KNiTlF6 (Imma)

The starting structure is that of CsCuTlF6 (Imma), with Cu replaced by Ni, and Cs replaced by K.

VASP relaxed the atoms and the lattice in PBE+U, with PBE PAW potentials (F, K_sv, Ni_pv, Tl_d), a 520 eV cutoff, Gaussian smearing of 0.05 eV, U = 6.2 eV on Ni d and 4×4×4 k-points along the computed cell's own vectors. r2SCAN was run once at that geometry, with no U, from the same starting spins. The spins are collinear and spin–orbit coupling is left out, so no moment has an orbital part. An atom's moment is the part within a sphere round it, so the atoms' moments needn't add up to the cell's. In a test, such moments on V to Ni lay typically 0.2 to 0.4 μB from measured ordered moments. In a test, a search of spin orders like the one below ended with antiparallel spins for three in four known antiferromagnets, and with parallel ones for seven in eight ferromagnets.

Computing times, on virtual CPUs of a shared Intel Xeon server
Method | k-points | Work | Runs | Total CPU time
PBE+U (VASP) | 4×4×4 | 1 cell of 18 atoms, relaxed | 5 | 5.5 h
r2SCAN (VASP) | 4×4×4 | 1 cell of 18 atoms, fixed geometry | 1 | 3.5 h
A total includes any relaxation, mostly from another method's geometry, and further runs for band edges, spin states, other properties or references, whose cells and meshes can differ.

A machine-learned potential finds that the relaxed structure, once disturbed, distorts and gains about 12 meV per atom or more. The PBE+U formation energy is against the pure elements, each relaxed by the same method but with no U on Ni. It includes the fitted corrections of Wang et al. (2021) that the Materials Project uses: −0.462 eV for each F and −2.541 eV for each Ni. In a test on known compounds, such values lay typically 0.05 eV per atom from measured enthalpies, and over 0.18 in one case of ten. It doesn't show whether the crystal is stable against other compounds.

The crystal is orthorhombic (Imma). Its 18-atom cell in extended XYZ format, in Å:
18
Lattice="-3.7799 4.0097 5.3714 3.7799 -4.0097 5.3714 3.7799 4.0097 -5.3714" pbc="T T T"
F 0 2.005 1.016
F 0 2.005 7.6
F 2.072 -0.571 4.132
F -2.072 4.58 4.132
F 1.708 3.439 -1.24
F 2.072 4.58 4.132
F 3.78 2.005 4.356
F 3.78 2.005 -2.228
F 1.708 4.58 1.24
F 5.852 -0.571 1.24
F 2.072 0.571 6.611
F 1.708 -0.571 1.24
K 3.78 2.005 0.443
K 0 2.005 4.928
Ni 1.89 2.005 -2.686
Ni 1.89 -2.005 2.686
Tl 0 0 0
Tl 0 4.01 0

Spin moments in μB, in the same order of atoms:
PBE+U: 0.00 0.00 −0.02 0.02 0.02 −0.02 0.00 0.00 −0.02 0.02 0.02 −0.02 0.00 0.00 1.83 −1.83 0.00 0.00
r2SCAN: 0.00 0.00 −0.03 0.03 0.03 −0.03 0.00 0.00 −0.03 0.03 0.03 −0.03 0.00 0.00 1.74 −1.74 0.00 0.00

Property | Method and value
Net spin moment of the 18-atom cell | PBE+U gives 0.00 μB, r2SCAN gives 0.00 μB
Formation energy | PBE+U gives −2.416 eV/atom
Volume | PBE+U gives 18.09 Å³ per atom

In PBE+U the state given has antiparallel spins that cancel, and a gap at the computed k-points. Its spins started with sizes of 3 μB on Ni. The crystal was first relaxed from a start with parallel spins, and one other pattern of signs was then tried at that geometry. That lay 14 meV per atom of Ni below the first state, so it was relaxed in its turn and is the one given. The first had parallel spins, with a net moment of 4.00 μB for this cell. An order that wasn't tried may lie lower. The relaxation kept the symmetry of the atoms and their starting spins. Any distortions of under 0.02 Å were then averaged out.